Computed properties of Ag3AsS4 (I-42m)

The starting structure is a calculated one from the Open Quantum Materials Database.

How was it computed?
We optimised the atoms and lattice with plane-wave r2SCAN in VASP, keeping the symmetry. We then ran G0W0@PBEsol (VASP) on the result. For comparison we relaxed it with PBEsol (Quantum ESPRESSO).

Computing times, on virtual CPUs of a shared Intel Xeon server
Method | k-points | One run
r2SCAN (VASP) | 10×10×10 | not given
r2SCAN (GPAW) | 10×10×10 | 9 min on 8 CPUs
PBEsol (Quantum ESPRESSO) | 10×10×10 | not given
LAK (VASP) | 10×10×10 | not given
TASK (VASP) | 10×10×10 | not given
r2SCANh (VASP) | 5×5×5 | not given
HSE06 (VASP) | 5×5×5 | not given
G0W0@PBEsol (VASP) | 3×3×3 | not given
evGW@r2SCAN (VASP) | 3×3×3 | not given
One run is the wall time to compute the 8-atom cell from scratch, at fixed geometry with those k-points, plus any analysis of its bands, orbitals and charges, which differs between methods.

The G0W0@PBEsol gap is rough, as its basis and k-mesh aren't fully converged. The formation energy's elemental references include the S8 molecule.

Where are the atoms?
The crystal is tetragonal (I-42m). Its primitive cell in fractional coordinates:
a, b, c = 6.864, 6.864, 6.864 Å; α, β, γ = 130.77°, 130.77°, 72.19°
S 0.1631 0.6072 0
S 0.3928 0.3928 0.5559
S 0.6072 0.1631 0
S 0.8369 0.8369 0.4441
As 0.5 0.5 0
Ag 0 0 0
Ag 0.25 0.75 0.5
Ag 0.75 0.25 0.5

What does the calculation predict?
Method | Band gap (eV) | Formation energy (eV/atom) | Volume per atom (Å³) | Harmonic-mean electron mass (m_e)
r2SCAN | 0.78 | −0.152 | 22.67 | 0.154
G0W0@PBEsol | 1.16 | n/a | n/a | n/a
PBEsol | 0.19 | −0.076 | 21.92 | n/a

In r2SCAN the gap is nearly direct; the valence edge is mainly S p and Ag d; the conduction edge is mainly S p, Ag s and S s. evGW@r2SCAN tends to overestimate gaps. The self-consistent evGW@r2SCAN in the program VASP gives a band gap of 1.68 eV. The hybrid HSE06 in the program VASP disagrees on the band gap, giving 1.56 eV.

What is known of its stability?
At 0 K, the machine-learned potential PET-OMAD-S finds no imaginary vibration in a supercell of 64 atoms.